Relaxed structures: Pd3Zn

In Pd3Zn, every Pd atom was replaced by Li or Pt. Each began in the structure of Pd3Zn, and the atoms and the lattice relaxed within its symmetry.

Pd3Zn (I4/mmm), relaxed in OFR2 (VASP):
{"group": "I4/mmm", "cell": {"a": 3.879, "c": 7.603}, "sites": [["Pd", "2a", 0, 0, 0], ["Pd", "4d", 0, 0.5, 0.25], ["Zn", "2b", 0, 0, 0.5]]}

Pd3Zn (I4/mmm), relaxed in HSE06 (our DFT code):
{"group": "I4/mmm", "cell": {"a": 3.949, "c": 7.541}, "sites": [["Pd", "2a", 0, 0, 0], ["Pd", "4d", 0, 0.5, 0.25], ["Zn", "2b", 0, 0, 0.5]]}

Pd3Zn (I4/mmm), relaxed in optB88-vdW (SIESTA):
{"group": "I4/mmm", "cell": {"a": 3.944, "c": 7.699}, "sites": [["Pd", "2a", 0, 0, 0], ["Pd", "4d", 0, 0.5, 0.25], ["Zn", "2b", 0, 0, 0.5]]}

Li3Zn (I4/mmm), relaxed in r2SCAN (our DFT code):
{"group": "I4/mmm", "cell": {"a": 4.172, "c": 7.522}, "sites": [["Li", "2a", 0, 0, 0], ["Li", "4d", 0, 0.5, 0.25], ["Zn", "2b", 0, 0, 0.5]]}

Li3Zn (I4/mmm), relaxed in LDA (Quantum ESPRESSO):
{"group": "I4/mmm", "cell": {"a": 4.021, "c": 7.307}, "sites": [["Li", "2a", 0, 0, 0], ["Li", "4d", 0, 0.5, 0.25], ["Zn", "2b", 0, 0, 0.5]]}

Li3Zn (I4/mmm), relaxed in HSE06 (our DFT code):
{"group": "I4/mmm", "cell": {"a": 4.16, "c": 7.754}, "sites": [["Li", "2a", 0, 0, 0], ["Li", "4d", 0, 0.5, 0.25], ["Zn", "2b", 0, 0, 0.5]]}

Li3Zn (I4/mmm), relaxed in optB88-vdW (SIESTA):
{"group": "I4/mmm", "cell": {"a": 4.108, "c": 7.387}, "sites": [["Li", "2a", 0, 0, 0], ["Li", "4d", 0, 0.5, 0.25], ["Zn", "2b", 0, 0, 0.5]]}

Pt3Zn (I4/mmm), relaxed in LDA (Quantum ESPRESSO):
{"group": "I4/mmm", "cell": {"a": 3.882, "c": 7.577}, "sites": [["Pt", "2a", 0, 0, 0], ["Pt", "4d", 0, 0.5, 0.25], ["Zn", "2b", 0, 0, 0.5]]}

Pt3Zn (I4/mmm), relaxed in OFR2 (VASP):
{"group": "I4/mmm", "cell": {"a": 3.92, "c": 7.658}, "sites": [["Pt", "2a", 0, 0, 0], ["Pt", "4d", 0, 0.5, 0.25], ["Zn", "2b", 0, 0, 0.5]]}

Pt3Zn (I4/mmm), relaxed in optB88-vdW (SIESTA):
{"group": "I4/mmm", "cell": {"a": 3.976, "c": 7.756}, "sites": [["Pt", "2a", 0, 0, 0], ["Pt", "4d", 0, 0.5, 0.25], ["Zn", "2b", 0, 0, 0.5]]}

Li3Zn (I4/mmm), held on the lattice of Pd3Zn, relaxed in r2SCAN (our DFT code):
{"group": "I4/mmm", "cell": {"a": 3.904, "c": 7.631}, "sites": [["Li", "2a", 0, 0, 0], ["Li", "4d", 0, 0.5, 0.25], ["Zn", "2b", 0, 0, 0.5]]}

Li3Zn (I4/mmm), held on the lattice of Pd3Zn, relaxed in PBEsol (our DFT code):
{"group": "I4/mmm", "cell": {"a": 3.872, "c": 7.594}, "sites": [["Li", "2a", 0, 0, 0], ["Li", "4d", 0, 0.5, 0.25], ["Zn", "2b", 0, 0, 0.5]]}

Li3Zn (I4/mmm), held on the lattice of Pd3Zn, relaxed in LDA (Quantum ESPRESSO):
{"group": "I4/mmm", "cell": {"a": 3.835, "c": 7.524}, "sites": [["Li", "2a", 0, 0, 0], ["Li", "4d", 0, 0.5, 0.25], ["Zn", "2b", 0, 0, 0.5]]}

Li3Zn (I4/mmm), held on the lattice of Pd3Zn, relaxed in OFR2 (VASP):
{"group": "I4/mmm", "cell": {"a": 3.879, "c": 7.603}, "sites": [["Li", "2a", 0, 0, 0], ["Li", "4d", 0, 0.5, 0.25], ["Zn", "2b", 0, 0, 0.5]]}

Li3Zn (I4/mmm), held on the lattice of Pd3Zn, relaxed in HSE06 (our DFT code):
{"group": "I4/mmm", "cell": {"a": 3.949, "c": 7.541}, "sites": [["Li", "2a", 0, 0, 0], ["Li", "4d", 0, 0.5, 0.25], ["Zn", "2b", 0, 0, 0.5]]}

Li3Zn (I4/mmm), held on the lattice of Pd3Zn, relaxed in optB88-vdW (SIESTA):
{"group": "I4/mmm", "cell": {"a": 3.944, "c": 7.699}, "sites": [["Li", "2a", 0, 0, 0], ["Li", "4d", 0, 0.5, 0.25], ["Zn", "2b", 0, 0, 0.5]]}
